Relaxed structures: NbW2MoSe8

A uniaxial stress strained NbW2MoSe8 along [001]. Positive strain is tensile. Indices refer to the conventional cell of the ordered crystal (Pmm2). The atoms and the rest of the lattice relaxed, so that the only stress is the imposed one.

NbW2MoSe8 (Pmm2), -1.2% uniaxial strain along [001], relaxed in PBE+D3(BJ) (GPAW):
{"group": "Pmm2", "cell": {"a": 3.323, "b": 12.644, "c": 5.673}, "sites": [["Mo", "1a", 0, 0, 0.3328], ["Nb", "1d", 0.5, 0.5, 0.175], ["Se", "2g", 0, 0.132, 0.6677], ["Se", "2g", 0, 0.3632, 0.3346], ["Se", "2h", 0.5, 0.1321, 0.1682], ["Se", "2h", 0.5, 0.3684, 0.8294], ["W", "1b", 0, 0.5, 0.6582], ["W", "1c", 0.5, 0, 0.8344]]}

NbW2MoSe8 (Pmm2), -2.4% uniaxial strain along [001], relaxed in PBE+D3(BJ) (GPAW):
{"group": "Pmm2", "cell": {"a": 3.333, "b": 12.664, "c": 5.604}, "sites": [["Mo", "1a", 0, 0, 0.3333], ["Nb", "1d", 0.5, 0.5, 0.1748], ["Se", "2g", 0, 0.1323, 0.6691], ["Se", "2g", 0, 0.363, 0.3328], ["Se", "2h", 0.5, 0.1323, 0.1698], ["Se", "2h", 0.5, 0.3682, 0.828], ["W", "1b", 0, 0.5, 0.6579], ["W", "1c", 0.5, 0, 0.8346]]}

NbW2MoSe8 (Pmm2), -3.6% uniaxial strain along [001], relaxed in PBE+D3(BJ) (GPAW):
{"group": "Pmm2", "cell": {"a": 3.344, "b": 12.684, "c": 5.535}, "sites": [["Mo", "1a", 0, 0, 0.3336], ["Nb", "1d", 0.5, 0.5, 0.1745], ["Se", "2g", 0, 0.1325, 0.6705], ["Se", "2g", 0, 0.3628, 0.3312], ["Se", "2h", 0.5, 0.1324, 0.1713], ["Se", "2h", 0.5, 0.3679, 0.8267], ["W", "1b", 0, 0.5, 0.658], ["W", "1c", 0.5, 0, 0.8346]]}

NbW2MoSe8 (Pmm2), -3.6% uniaxial strain along [001], other dimensions held, relaxed in PBE+D3(BJ) (GPAW):
{"group": "Pmm2", "cell": {"a": 3.314, "b": 12.62, "c": 5.535}, "sites": [["Mo", "1a", 0, 0, 0.3333], ["Nb", "1d", 0.5, 0.5, 0.1746], ["Se", "2g", 0, 0.1335, 0.6694], ["Se", "2g", 0, 0.3618, 0.3322], ["Se", "2h", 0.5, 0.1334, 0.1703], ["Se", "2h", 0.5, 0.3669, 0.8277], ["W", "1b", 0, 0.5, 0.6584], ["W", "1c", 0.5, 0, 0.8344]]}
